Relaxed structures from a DFT study of Rh on Hf's site in HfO2 (P21/c)

They can include metastable forms and reference structures, such as a clean host or a free molecule. Learned potentials proposed many of the starting structures, and made any amorphous part.

A periodic cell (Hf47O96Rh, atomic moments summing to 1 μB), relaxed in r2SCAN:
144
Lattice="-4.249 10.3634 -5.2171 -4.249 -10.3634 -5.2171 -6.8419 0 10.4537" pbc="T T T"
Rh -7.553 0.146 -8.733
O -9.153 1.297 -7.948
O -8.636 -1.324 -7.717
O -6.856 -4.304 -7.019
O -6.831 0.903 -7.049
Hf -10.255 -0.214 -6.74
Hf -8.018 -2.81 -6.288
Hf -8.052 2.396 -6.303
O -6.315 -1.698 -6.016
O -6.323 3.459 -6.021
O -4.59 -9.017 -5.418
O -4.495 -3.918 -5.334
O -9.606 1.265 -5.338
O -4.497 1.257 -5.337
O -4.488 6.457 -5.333
O -9.12 -1.255 -5.104
O -7.285 -3.457 -4.406
O -7.286 1.705 -4.436
O -7.285 6.91 -4.405
Hf -5.556 -7.582 -4.145
Hf -10.69 -2.379 -4.127
Hf -5.569 -2.369 -4.125
Hf -5.58 2.812 -4.129
Hf -5.553 8.024 -4.137
Hf -8.462 -4.971 -3.686
Hf -3.359 -4.965 -3.692
Hf -8.47 0.215 -3.69
Hf -3.352 0.221 -3.684
Hf -8.468 5.409 -3.686
Hf -3.358 5.407 -3.687
O -6.75 -6.052 -3.411
O -11.86 -0.876 -3.405
O -6.751 -0.869 -3.408
O -6.755 4.312 -3.408
O -10.038 -3.849 -2.714
O -4.923 -3.846 -2.72
O -10.037 1.334 -2.719
O -4.933 1.341 -2.724
O -4.922 6.542 -2.713
O -4.447 -6.527 -2.488
O -9.552 -1.336 -2.485
O -4.44 -1.334 -2.485
O -9.558 3.846 -2.476
O -4.446 3.858 -2.489
O -7.728 -4.313 -1.794
O -2.614 -4.313 -1.798
O -12.837 0.861 -1.803
O -7.729 0.872 -1.8
O -2.629 0.871 -1.804
O -7.729 6.051 -1.796
Hf -6.014 -5.397 -1.524
Hf -11.126 -0.217 -1.512
Hf -6.011 -0.214 -1.517
Hf -6.012 4.97 -1.515
Hf -8.901 -2.806 -1.075
Hf -3.779 -2.806 -1.072
Hf -8.906 2.376 -1.071
Hf -3.792 2.38 -1.078
Hf -8.906 7.551 -1.072
O -7.186 -6.899 -0.793
O -12.288 -1.729 -0.788
O -7.183 -1.723 -0.796
O -2.059 -1.716 -0.8
O -7.189 3.465 -0.794
O -2.092 3.483 -0.798
O -7.181 8.636 -0.801
O -10.476 -3.924 -0.101
O -5.354 -3.924 -0.108
O -10.468 1.249 -0.102
O -5.362 1.257 -0.111
O -10.474 6.429 -0.1
O -5.347 6.437 -0.109
O -9.987 -6.437 0.129
O -4.871 -6.437 0.121
O -9.982 -1.261 0.132
O -4.872 -1.255 0.125
O -10.005 3.909 0.14
O -4.88 3.927 0.125
O -8.156 -8.644 0.81
O -13.273 -3.456 0.824
O -8.161 -3.467 0.819
O -13.313 1.656 0.838
O -8.157 1.718 0.815
O -3.054 1.723 0.812
O -8.161 6.895 0.816
Hf -6.443 -7.555 1.095
Hf -11.552 -2.395 1.086
Hf -6.442 -2.379 1.097
Hf -11.6 2.77 1.117
Hf -6.443 2.808 1.094
Hf -9.335 -4.975 1.544
Hf -9.33 0.216 1.532
Hf -4.22 0.218 1.532
Hf -9.346 5.391 1.538
O -7.622 -6.064 1.831
O -12.726 -0.869 1.832
O -7.618 -0.873 1.814
O -2.501 -0.875 1.824
O -12.738 4.307 1.831
O -7.624 4.309 1.817
O -10.899 -3.853 2.506
O -5.795 -3.853 2.506
O -10.9 1.321 2.515
O -5.786 1.332 2.5
O -10.908 6.515 2.51
O -10.426 -6.531 2.746
O -10.439 -1.339 2.737
O -5.306 -1.338 2.736
O -10.429 3.839 2.747
O -5.309 3.848 2.734
O -10.417 9.027 2.743
O -8.597 -4.329 3.44
O -8.595 0.864 3.43
O -3.47 0.873 3.423
O -8.6 6.054 3.431
Hf -11.985 -5.404 3.716
Hf -6.883 -5.42 3.725
Hf -11.943 -0.222 3.727
Hf -6.873 -0.22 3.706
Hf -11.987 4.969 3.714
Hf -6.879 4.968 3.702
Hf -4.653 2.375 4.141
Hf -9.788 -8.033 4.168
Hf -9.763 -2.818 4.151
Hf -9.762 2.378 4.15
Hf -9.766 7.572 4.152
O -8.05 -1.727 4.424
O -8.048 3.459 4.424
O -8.07 -6.927 4.46
O -6.219 1.255 5.106
O -5.741 -1.262 5.346
O -10.852 -6.423 5.356
O -10.84 -1.254 5.352
O -10.856 3.934 5.357
O -10.845 9.176 5.364
O -9.026 -3.463 6.042
O -9.027 1.729 6.042
Hf -7.311 -2.37 6.324
Hf -7.304 2.808 6.319
Hf -5.079 0.212 6.748
O -8.481 -0.865 7.039
O -8.483 4.314 7.038
O -6.646 1.322 7.704
Hf -7.728 -0.194 8.945

A periodic cell (Hf47O96Rh, charge +2, atomic moments summing to 2.8 μB), relaxed in r2SCAN:
144
Lattice="-4.249 10.3634 -5.2171 -4.249 -10.3634 -5.2171 -6.8419 0 10.4537" pbc="T T T"
Rh -7.531 0.139 -8.728
O -9.1 1.278 -8.003
O -8.606 -1.282 -7.716
O -6.858 -4.302 -7.02
O -6.861 0.849 -7.035
Hf -10.283 -0.223 -6.722
Hf -8.019 -2.816 -6.269
Hf -8.067 2.422 -6.281
O -6.313 -1.697 -6.021
O -6.325 3.443 -6.024
O -4.601 -8.981 -5.455
O -9.611 1.266 -5.355
O -4.498 -3.92 -5.334
O -4.496 1.253 -5.325
O -4.478 6.477 -5.326
O -9.125 -1.257 -5.105
O -7.285 -3.46 -4.408
O -7.285 1.701 -4.438
O -7.284 6.913 -4.4
Hf -5.581 -7.559 -4.16
Hf -10.693 -2.379 -4.117
Hf -5.569 -2.38 -4.112
Hf -5.586 2.817 -4.119
Hf -5.575 8.013 -4.127
Hf -8.474 -4.972 -3.684
Hf -3.365 -4.971 -3.688
Hf -8.465 0.209 -3.69
Hf -3.354 0.223 -3.673
Hf -8.477 5.407 -3.675
Hf -3.37 5.406 -3.68
O -6.758 -6.048 -3.41
O -11.876 -0.879 -3.387
O -6.748 -0.874 -3.407
O -6.761 4.315 -3.407
O -10.043 -3.85 -2.707
O -4.918 -3.852 -2.715
O -10.04 1.326 -2.723
O -4.935 1.347 -2.719
O -4.924 6.565 -2.701
O -4.468 -6.536 -2.489
O -9.554 -1.334 -2.487
O -4.436 -1.337 -2.483
O -9.563 3.843 -2.471
O -4.448 3.87 -2.487
O -7.729 -4.308 -1.797
O -2.608 -4.318 -1.796
O -12.852 0.878 -1.776
O -7.726 0.87 -1.804
O -2.632 0.877 -1.805
O -7.733 6.057 -1.794
Hf -6.027 -5.395 -1.519
Hf -11.127 -0.21 -1.514
Hf -6.008 -0.217 -1.514
Hf -6.022 4.971 -1.508
Hf -8.89 -2.8 -1.082
Hf -3.778 -2.805 -1.072
Hf -8.9 2.365 -1.08
Hf -3.808 2.383 -1.077
Hf -8.919 7.548 -1.069
O -7.196 -6.893 -0.781
O -12.298 -1.707 -0.762
O -7.18 -1.722 -0.791
O -2.026 -1.722 -0.795
O -7.198 3.465 -0.792
O -2.098 3.49 -0.801
O -7.195 8.644 -0.787
O -10.484 -3.915 -0.098
O -5.345 -3.926 -0.104
O -10.489 1.254 -0.095
O -5.366 1.255 -0.105
O -10.477 6.421 -0.098
O -5.353 6.437 -0.099
O -9.992 -6.43 0.121
O -4.87 -6.443 0.125
O -9.978 -1.262 0.128
O -4.863 -1.259 0.131
O -10.011 3.908 0.149
O -4.886 3.924 0.126
O -8.162 -8.655 0.812
O -8.159 -3.475 0.815
O -13.272 -3.433 0.843
O -8.169 1.716 0.816
O -3.051 1.719 0.809
O -8.163 6.901 0.819
O -13.385 1.551 0.855
Hf -6.45 -7.564 1.098
Hf -11.509 -2.437 1.064
Hf -6.441 -2.379 1.099
Hf -11.534 2.804 1.122
Hf -6.447 2.806 1.095
Hf -9.32 -4.98 1.538
Hf -9.329 0.213 1.526
Hf -4.227 0.218 1.532
Hf -9.335 5.404 1.535
O -7.634 -6.088 1.85
O -12.798 -0.882 1.836
O -7.631 -0.881 1.822
O -2.494 -0.877 1.837
O -12.769 4.242 1.849
O -7.628 4.309 1.821
O -10.89 -3.87 2.503
O -5.807 -3.858 2.512
O -10.949 1.302 2.507
O -5.791 1.327 2.502
O -10.91 6.5 2.512
O -10.437 -6.53 2.729
O -10.481 -1.354 2.726
O -5.314 -1.336 2.744
O -10.429 3.83 2.734
O -5.311 3.845 2.732
O -10.429 9.023 2.773
O -8.599 -4.341 3.441
O -8.623 0.858 3.426
O -3.461 0.888 3.415
O -8.594 6.066 3.435
Hf -11.992 -5.393 3.711
Hf -6.89 -5.426 3.727
Hf -6.885 -0.221 3.71
Hf -11.987 4.969 3.719
Hf -6.872 4.962 3.695
Hf -11.91 -0.233 3.777
Hf -9.824 -7.991 4.106
Hf -4.659 2.375 4.142
Hf -9.751 7.558 4.148
Hf -9.758 -2.834 4.154
Hf -9.764 2.38 4.155
O -8.062 -1.73 4.432
O -8.058 3.463 4.418
O -8.09 -6.944 4.498
O -6.228 1.257 5.103
O -10.849 -6.425 5.351
O -10.835 -1.259 5.36
O -5.753 -1.263 5.36
O -10.868 3.942 5.352
O -10.832 9.262 5.427
O -9.021 -3.485 6.04
O -9.035 1.731 6.038
Hf -7.315 -2.379 6.33
Hf -7.316 2.813 6.301
Hf -5.087 0.209 6.75
O -8.483 -0.868 7.041
O -8.49 4.326 7.03
O -6.655 1.329 7.69
Hf -7.745 -0.181 8.929

A periodic cell (Hf23O48Rh, charge -3), relaxed in r2SCAN:
72
Lattice="5.9776 -5.1817 -5.2301 5.9776 5.1817 -5.2301 3.3847 0 10.4407" pbc="T T T"
O 8.398 0.812 -7.011
Hf 10.211 -0.226 -6.753
Hf 7.343 -2.848 -6.28
Hf 7.287 2.395 -6.303
O 8.993 -1.668 -6
O 10.883 1.204 -5.276
O 6.138 3.807 -5.259
O 11.358 -1.277 -5.068
O 6.25 -1.243 -5.126
O 8.336 -3.639 -4.645
O 8.058 1.689 -4.446
Hf 9.784 -2.375 -4.159
Hf 9.759 2.813 -4.135
Hf 6.865 0.211 -3.718
Hf 11.995 0.226 -3.686
Rh 6.701 -4.041 -3.581
O 8.578 -0.914 -3.397
O 5.317 1.293 -2.773
O 10.42 1.339 -2.709
O 4.942 -3.74 -2.517
O 5.786 -1.253 -2.475
O 10.897 -1.319 -2.478
O 5.623 3.716 -2.408
O 2.542 0.916 -1.916
O 7.647 -4.213 -1.781
O 7.65 0.903 -1.841
O 12.757 0.893 -1.817
Hf 4.206 -0.207 -1.537
Hf 9.33 -0.221 -1.521
Hf 6.399 -2.797 -1.115
Hf 6.438 2.372 -1.115
O 3.052 -1.734 -0.824
O 8.128 -1.67 -0.779
O 8.125 3.493 -0.772
O 4.936 1.249 -0.155
O 9.976 1.263 -0.124
O 5.348 -1.256 0.119
O 10.455 -1.249 0.116
O 7.2 -3.467 0.81
O 7.213 1.705 0.805
O 12.281 1.729 0.796
Hf 8.909 -2.385 1.076
Hf 8.911 2.819 1.067
Hf 6.023 0.206 1.52
Hf 11.127 0.224 1.536
O 7.741 -0.874 1.803
O 12.803 -0.87 1.784
O 7.725 4.289 1.831
O 2.709 -0.981 1.881
O 9.562 -3.874 2.468
O 4.48 1.339 2.479
O 9.526 1.35 2.484
O 10.032 -1.359 2.713
O 5.045 -1.331 2.739
O 10.078 3.854 2.661
O 6.784 0.888 3.403
Hf 3.296 -0.24 3.602
Hf 8.493 -0.23 3.697
Hf 8.508 4.933 3.712
Hf 5.597 -2.798 4.14
Hf 5.583 2.367 4.134
O 7.298 -1.696 4.426
O 7.206 3.53 4.421
O 9.077 -3.856 5.039
O 9.11 1.221 5.098
O 4.012 1.274 5.094
O 4.486 -1.254 5.301
O 6.349 1.72 5.985
Hf 8.076 -2.39 6.328
Hf 8.084 2.865 6.306
Hf 5.16 0.228 6.697
O 6.865 -0.866 7.012

A periodic cell (Hf47O96Rh, charge -2, atomic moments summing to 1 μB), relaxed in r2SCAN:
144
Lattice="-4.249 10.3634 -5.2171 -4.249 -10.3634 -5.2171 -6.8419 0 10.4537" pbc="T T T"
Rh -7.508 0.184 -8.613
O -8.704 -1.409 -7.697
O -6.856 -4.325 -7.031
Hf -10.21 -0.215 -6.768
O -6.803 0.888 -6.646
Hf -8.031 -2.826 -6.314
Hf -8.04 2.382 -6.285
O -6.295 -1.776 -6.043
O -6.319 3.489 -6.002
O -4.637 -8.972 -5.518
O -4.486 -3.923 -5.341
O -9.607 1.254 -5.313
O -4.45 1.266 -5.31
O -4.491 6.414 -5.342
O -9.107 -1.255 -5.098
O -7.291 -3.464 -4.397
O -7.288 6.913 -4.417
O -7.36 1.828 -4.287
Hf -5.518 -7.615 -4.154
Hf -5.536 8.03 -4.166
Hf -10.676 -2.374 -4.138
Hf -5.573 -2.376 -4.144
Hf -5.58 2.81 -4.124
Hf -8.445 -4.986 -3.692
Hf -3.351 -4.963 -3.699
Hf -8.466 0.23 -3.691
Hf -3.35 0.221 -3.696
Hf -8.453 5.414 -3.697
Hf -3.352 5.399 -3.704
O -6.736 -6.074 -3.414
O -11.842 -0.871 -3.414
O -6.744 -0.849 -3.438
O -6.733 4.345 -3.413
O -4.959 -9.023 -2.692
O -10.025 -3.854 -2.727
O -4.925 -3.85 -2.733
O -10.041 1.335 -2.706
O -4.943 1.33 -2.726
O -4.921 6.498 -2.738
O -4.414 -6.515 -2.498
O -9.544 -1.342 -2.49
O -4.451 -1.34 -2.504
O -9.547 3.845 -2.484
O -4.44 3.836 -2.495
O -7.722 -4.329 -1.798
O -2.608 -4.302 -1.808
O -12.828 0.849 -1.798
O -7.745 0.837 -1.767
O -2.637 0.864 -1.821
O -7.724 6.049 -1.795
Hf -5.995 -5.41 -1.54
Hf -11.12 -0.228 -1.509
Hf -6.007 -0.217 -1.527
Hf -5.999 4.968 -1.53
Hf -8.899 -2.819 -1.085
Hf -3.784 -2.804 -1.085
Hf -8.905 2.37 -1.07
Hf -3.777 2.369 -1.085
Hf -8.888 7.558 -1.078
O -7.17 -6.908 -0.802
O -12.273 -1.75 -0.815
O -7.174 -1.743 -0.818
O -2.135 -1.676 -0.81
O -7.178 3.45 -0.812
O -2.106 3.499 -0.803
O -7.172 8.641 -0.804
O -10.456 -3.943 -0.112
O -5.36 -3.926 -0.119
O -10.466 1.245 -0.098
O -5.36 1.253 -0.119
O -10.461 6.435 -0.109
O -5.347 6.432 -0.118
O -9.969 -6.446 0.126
O -4.876 -6.424 0.121
O -9.965 -1.267 0.116
O -4.884 -1.254 0.116
O -9.979 3.92 0.128
O -4.878 3.923 0.118
O -8.145 -8.639 0.807
O -8.156 -3.468 0.813
O -13.277 -3.45 0.822
O -8.158 1.72 0.82
O -3.05 1.724 0.805
O -13.303 1.764 0.849
O -8.152 6.9 0.814
Hf -6.429 -7.557 1.094
Hf -11.552 -2.368 1.096
Hf -6.437 -2.381 1.084
Hf -11.603 2.78 1.1
Hf -6.438 2.802 1.083
Hf -9.332 -4.978 1.54
Hf -9.344 0.207 1.54
Hf -4.204 0.213 1.52
Hf -9.335 5.392 1.539
O -7.608 -6.056 1.814
O -12.616 -0.854 1.813
O -7.603 -0.865 1.795
O -2.5 -0.872 1.804
O -12.713 4.339 1.817
O -7.609 4.309 1.802
O -10.894 -3.856 2.502
O -5.781 -3.848 2.496
O -10.896 1.333 2.524
O -5.778 1.33 2.486
O -10.899 6.524 2.5
O -10.414 -6.536 2.744
O -10.354 -1.352 2.735
O -5.299 -1.341 2.722
O -10.414 3.846 2.747
O -5.3 3.838 2.728
O -10.389 9.029 2.684
O -8.582 -4.319 3.426
O -8.576 0.868 3.422
O -3.473 0.855 3.417
O -8.591 6.031 3.426
Hf -11.98 -5.415 3.712
Hf -6.868 -5.415 3.713
Hf -12.001 -0.221 3.715
Hf -6.863 -0.22 3.689
Hf -11.981 4.964 3.712
Hf -6.874 4.963 3.696
Hf -9.761 -2.811 4.139
Hf -4.633 2.366 4.129
Hf -9.781 7.584 4.144
Hf -9.774 -8.048 4.189
Hf -9.759 2.371 4.151
O -8.042 -6.911 4.425
O -8.033 -1.727 4.413
O -8.029 3.45 4.419
O -6.199 1.253 5.084
O -10.914 9.033 5.205
O -10.845 -6.417 5.346
O -10.848 -1.254 5.339
O -5.724 -1.257 5.32
O -10.831 3.919 5.352
O -9.017 -3.454 6.033
O -8.992 1.714 6.037
Hf -7.298 -2.366 6.309
Hf -7.284 2.802 6.317
Hf -5.069 0.21 6.735
O -8.479 -0.875 7.026
O -8.469 4.308 7.027
O -6.62 1.31 7.668
Hf -7.715 -0.206 8.933

A periodic cell (Hf23O48Rh, charge -2, atomic moments summing to 0.9 μB), relaxed in r2SCAN:
72
Lattice="5.9776 -5.1817 -5.2301 5.9776 5.1817 -5.2301 3.3847 0 10.4407" pbc="T T T"
O 8.444 0.812 -7.023
Hf 10.278 -0.192 -6.814
Hf 7.357 -2.777 -6.284
Hf 7.301 2.337 -6.328
O 9.059 -1.691 -6.055
O 10.852 1.245 -5.301
O 6.146 3.756 -5.188
O 6.226 -1.264 -5.121
O 11.39 -1.235 -5.104
O 8.036 1.749 -4.411
O 8.056 -3.228 -4.347
Hf 9.802 -2.323 -4.152
Hf 9.785 2.808 -4.155
Hf 4.692 -2.434 -4.106
Hf 6.88 0.203 -3.72
Hf 11.989 0.238 -3.698
O 8.654 -0.784 -3.444
O 5.301 1.257 -2.759
O 10.419 1.35 -2.712
O 5.132 -3.748 -2.617
O 5.846 -1.327 -2.521
O 10.917 -1.318 -2.488
O 5.655 3.698 -2.446
O 2.535 0.867 -1.791
O 7.606 0.853 -1.805
O 12.725 0.857 -1.799
O 7.606 -4.322 -1.644
Hf 4.249 -0.24 -1.547
Hf 9.329 -0.215 -1.527
Hf 14.446 -0.241 -1.546
Hf 6.437 -2.854 -1.128
Hf 6.427 2.367 -1.108
O 8.181 3.409 -0.855
O 3.049 -1.748 -0.835
O 8.174 -1.726 -0.824
O 4.868 1.259 -0.129
O 9.974 1.252 -0.121
O 10.472 -1.258 0.115
O 5.364 -1.246 0.087
Rh 1.216 0.173 0.748
O 7.173 1.734 0.822
O 12.271 1.736 0.805
O 7.155 -3.407 0.861
Hf 8.901 -2.388 1.073
Hf 8.902 2.805 1.057
Hf 5.996 0.211 1.521
Hf 11.124 0.214 1.519
O 2.734 -0.789 1.705
O 7.738 -0.851 1.78
O 12.822 -0.861 1.755
O 7.745 4.328 1.78
O 9.579 -3.871 2.467
O 9.534 1.336 2.476
O 4.458 1.364 2.486
O 10.029 -1.352 2.719
O 4.951 -1.341 2.707
O 10.057 3.835 2.7
O 6.743 0.848 3.422
Hf 3.262 -0.18 3.633
Hf 8.463 -0.242 3.692
Hf 5.572 -2.795 4.137
Hf 5.569 2.361 4.137
O 7.299 -1.741 4.398
O 7.258 3.455 4.398
O 9.063 -3.902 5.035
O 9.12 1.203 5.087
O 4.01 1.252 5.101
O 4.495 -1.259 5.329
O 6.317 1.707 6.028
Hf 8.04 2.808 6.333
Hf 5.151 0.197 6.733
O 6.877 -0.893 7.018

A periodic cell (Hf23O48Rh, charge +3, net moment 2 μB), relaxed in HSE06:
72
Lattice="5.9776 -5.1817 -5.2301 5.9776 5.1817 -5.2301 3.3847 0 10.4407" pbc="T T T"
O 8.535 0.824 -7.069
Hf 10.234 -0.263 -6.78
Hf 7.3 -2.779 -6.358
Hf 7.401 2.262 -6.402
O 9.006 -1.776 -6.001
O 10.807 1.267 -5.379
O 11.322 -1.272 -5.18
O 6.198 -1.284 -5.114
O 6.149 5.077 -5.056
O 7.994 1.776 -4.431
O 7.868 -3.498 -4.244
Hf 9.735 2.789 -4.155
Hf 9.797 -2.388 -4.124
Hf 11.93 0.23 -3.789
Hf 6.87 0.205 -3.697
O 8.588 -0.884 -3.456
Rh 7.024 -4.887 -3.333
O 10.376 1.315 -2.775
O 5.407 -3.852 -2.747
O 5.293 1.366 -2.704
O 10.92 -1.363 -2.558
O 5.933 3.914 -2.591
O 5.75 -1.304 -2.491
O 12.652 0.828 -1.887
O 7.606 0.829 -1.825
O 2.475 0.883 -1.783
O 7.636 -4.377 -1.656
Hf 14.334 -0.232 -1.75
Hf 9.341 -0.223 -1.566
Hf 4.195 -0.185 -1.5
Hf 6.403 -2.715 -1.054
Hf 6.486 2.36 -1.097
O 8.223 3.395 -0.853
O 8.175 -1.754 -0.843
O 3.02 -1.715 -0.8
O 9.997 1.228 -0.143
O 4.853 1.258 -0.087
O 5.339 -1.262 0.113
O 10.494 -1.287 0.065
O 7.152 -3.437 0.795
O 7.183 1.7 0.78
O 12.303 1.688 0.791
Hf 8.893 -2.388 1.055
Hf 8.916 2.734 1.058
Hf 6.009 0.203 1.523
Hf 11.134 0.16 1.466
O 7.7 4.295 1.681
O 7.733 -0.878 1.8
O 12.849 -0.935 1.834
O 2.601 -0.798 1.839
O 9.533 -3.863 2.462
O 4.423 1.316 2.518
O 9.594 1.262 2.456
O 4.909 -1.36 2.716
O 10.05 -1.366 2.7
O 10.003 3.79 2.765
O 6.745 0.849 3.419
Hf 8.462 -0.227 3.674
Hf 3.464 -0.265 3.771
Hf 5.58 -2.836 4.123
Hf 5.583 2.37 4.117
O 7.325 -1.784 4.409
O 7.425 3.412 4.426
O 8.994 -4.003 4.987
O 4.047 1.235 5.117
O 9.153 1.324 5.081
O 4.521 -1.289 5.361
O 6.307 1.709 6.044
Hf 7.989 -2.345 6.336
Hf 7.954 2.731 6.315
Hf 5.121 0.19 6.775
O 6.839 -0.87 7.046

A periodic cell (Hf23O48Rh, charge +2, net moment 3 μB), relaxed in HSE06:
72
Lattice="5.9776 -5.1817 -5.2301 5.9776 5.1817 -5.2301 3.3847 0 10.4407" pbc="T T T"
O 8.497 0.912 -7.033
Hf 10.135 -0.258 -6.737
Hf 7.314 2.4 -6.312
O 8.978 -1.751 -5.953
O 10.841 1.274 -5.394
O 11.32 -1.265 -5.123
O 6.223 -1.216 -5.135
O 6.217 4.094 -5.002
O 7.929 -3.695 -4.398
O 8.057 1.736 -4.4
Hf 9.835 2.708 -4.202
Hf 9.84 -2.365 -4.123
Hf 6.866 0.213 -3.701
Hf 12.034 0.206 -3.725
O 8.546 -0.971 -3.409
O 5.4 -3.962 -2.836
O 10.424 1.288 -2.771
O 5.318 1.351 -2.711
O 5.768 -1.37 -2.526
O 10.921 -1.354 -2.533
O 5.83 3.861 -2.49
O 12.721 0.893 -1.86
O 7.644 -4.311 -1.835
O 7.628 0.843 -1.82
O 2.49 0.889 -1.754
Hf 4.213 -0.21 -1.533
Hf 9.353 -0.225 -1.543
Hf 14.457 -0.144 -1.529
Hf 6.458 -2.776 -1.118
Hf 6.481 2.339 -1.074
O 8.167 -1.726 -0.82
O 8.174 3.472 -0.847
O 3.034 -1.685 -0.743
O 4.861 1.252 -0.097
O 9.988 1.268 -0.142
O 5.379 -1.267 0.09
O 10.477 -1.243 0.09
O 7.191 -3.473 0.746
O 7.19 1.718 0.787
O 12.304 1.706 0.769
Hf 8.896 -2.36 1.059
Hf 8.911 2.809 1.091
Hf 6.01 0.208 1.512
Hf 11.117 0.228 1.502
O 2.461 -0.882 1.811
O 7.703 -0.885 1.812
Rh 0.905 0.053 1.759
O 7.745 4.314 1.797
O 12.808 -0.91 1.864
O 9.576 -3.838 2.426
O 4.408 1.304 2.488
O 9.566 1.342 2.48
O 4.821 -1.346 2.682
O 10.015 -1.31 2.693
O 10.036 3.864 2.76
O 6.744 0.902 3.382
Hf 8.453 -0.18 3.686
Hf 3.425 -0.188 3.773
Hf 10.599 -2.78 4.049
Hf 5.577 -2.81 4.125
Hf 5.613 2.399 4.146
O 7.229 -1.637 4.431
O 7.335 3.494 4.438
O 8.998 -3.734 4.914
O 4.036 1.27 5.094
O 9.137 1.317 5.102
O 4.492 -1.247 5.35
O 6.338 1.723 6.024
Hf 8.044 -2.384 6.241
Hf 8.036 2.823 6.307
Hf 5.169 0.212 6.755
O 6.855 -0.877 7.057

A periodic cell (Hf23O48Rh, charge +1, net moment 2 μB), relaxed in HSE06:
72
Lattice="5.9776 -5.1817 -5.2301 5.9776 5.1817 -5.2301 3.3847 0 10.4407" pbc="T T T"
O 8.488 0.886 -7.034
Hf 10.17 -0.235 -6.75
Hf 7.309 2.399 -6.31
O 8.988 -1.759 -5.976
O 10.831 1.267 -5.368
O 11.309 -1.269 -5.123
O 6.216 -1.235 -5.119
O 6.256 4.035 -5.061
O 7.93 -3.612 -4.366
O 8.049 1.711 -4.426
Hf 9.764 2.767 -4.172
Hf 9.779 -2.387 -4.124
Hf 6.863 0.219 -3.703
Hf 12.002 0.206 -3.721
O 8.558 -0.926 -3.416
O 5.358 -3.905 -2.774
O 10.413 1.311 -2.757
O 5.314 1.379 -2.717
O 5.768 -1.337 -2.509
O 10.9 -1.35 -2.525
O 5.873 3.914 -2.514
O 7.611 -4.323 -1.868
O 2.49 0.883 -1.793
O 7.618 0.861 -1.816
O 12.724 0.88 -1.848
Hf 4.204 -0.2 -1.531
Hf 9.336 -0.22 -1.541
Hf 14.463 -0.182 -1.531
Hf 6.415 -2.773 -1.102
Hf 6.467 2.375 -1.085
O 3.054 -1.715 -0.793
O 8.158 -1.741 -0.831
O 8.168 3.48 -0.811
O 4.863 1.255 -0.108
O 9.983 1.258 -0.132
O 5.366 -1.27 0.102
O 10.466 -1.253 0.097
O 7.194 -3.492 0.741
O 7.187 1.72 0.785
O 12.294 1.711 0.783
Hf 8.895 -2.374 1.06
Hf 8.909 2.812 1.088
Hf 6.008 0.218 1.508
Hf 11.117 0.217 1.515
Rh 0.969 0.173 1.697
O 2.541 -0.874 1.816
O 7.711 -0.885 1.8
O 12.824 -0.897 1.844
O 7.726 4.304 1.805
O 9.561 -3.844 2.452
O 4.425 1.316 2.491
O 9.561 1.335 2.486
O 4.868 -1.346 2.701
O 10.021 -1.333 2.713
O 10.038 3.855 2.728
O 6.746 0.881 3.39
Hf 3.409 -0.22 3.722
Hf 8.463 -0.2 3.69
Hf 5.578 -2.82 4.131
Hf 10.631 -2.811 4.097
Hf 5.601 2.387 4.14
O 7.264 -1.688 4.417
O 7.324 3.482 4.426
O 9.037 -3.826 5.007
O 4.022 1.258 5.09
O 9.125 1.294 5.099
O 4.498 -1.251 5.335
O 6.339 1.736 6.016
Hf 8.045 -2.391 6.275
Hf 8.068 2.853 6.299
Hf 5.169 0.226 6.74
O 6.866 -0.865 7.029

A periodic cell (Hf23O48Rh, net moment 1 μB), relaxed in HSE06:
72
Lattice="5.9776 -5.1817 -5.2301 5.9776 5.1817 -5.2301 3.3847 0 10.4407" pbc="T T T"
O 8.486 0.879 -7.035
Hf 10.189 -0.226 -6.761
Hf 7.283 -2.846 -6.315
Hf 7.311 2.403 -6.323
O 9.007 -1.75 -6.019
O 10.843 1.263 -5.37
O 11.319 -1.268 -5.138
O 6.222 -1.227 -5.122
O 6.246 4.022 -5.099
O 7.997 -3.541 -4.417
O 8.046 1.734 -4.431
Hf 9.717 -2.416 -4.15
Hf 9.769 2.793 -4.172
Hf 6.873 0.227 -3.716
Hf 11.989 0.198 -3.728
O 8.584 -0.875 -3.434
O 5.34 -3.904 -2.759
O 10.417 1.327 -2.762
O 5.316 1.366 -2.736
O 5.788 -1.343 -2.518
O 10.897 -1.346 -2.524
O 5.857 3.876 -2.524
O 7.647 -4.284 -1.878
O 12.724 0.875 -1.854
O 2.514 0.871 -1.834
O 7.621 0.867 -1.822
Hf 4.221 -0.21 -1.549
Hf 9.342 -0.217 -1.549
Hf 14.471 -0.18 -1.542
Hf 6.433 -2.789 -1.114
Hf 6.459 2.373 -1.09
O 3.063 -1.721 -0.814
O 8.164 -1.729 -0.83
O 8.166 3.483 -0.82
O 4.884 1.247 -0.126
O 9.991 1.258 -0.14
O 5.372 -1.266 0.095
O 10.474 -1.255 0.096
O 7.199 -3.493 0.743
O 7.202 1.717 0.78
O 12.298 1.713 0.781
Hf 8.908 -2.379 1.062
Hf 8.916 2.818 1.073
Hf 6.021 0.217 1.501
Hf 11.125 0.213 1.512
Rh 0.954 0.147 1.702
O 2.597 -0.857 1.797
O 7.725 -0.886 1.792
O 12.837 -0.888 1.818
O 7.726 4.303 1.794
O 9.575 -3.859 2.439
O 4.45 1.319 2.479
O 9.565 1.335 2.475
O 4.903 -1.34 2.7
O 10.033 -1.342 2.712
O 10.046 3.851 2.706
O 6.764 0.883 3.382
Hf 3.404 -0.218 3.694
Hf 8.478 -0.214 3.684
Hf 5.59 -2.816 4.123
Hf 5.605 2.387 4.118
O 7.273 -1.691 4.407
O 7.318 3.485 4.406
O 9.032 -3.827 4.995
O 4.028 1.26 5.073
O 9.131 1.292 5.082
O 4.503 -1.252 5.32
O 6.348 1.733 5.997
Hf 8.068 -2.405 6.268
Hf 8.076 2.854 6.278
Hf 5.184 0.223 6.719
O 6.88 -0.877 7.01
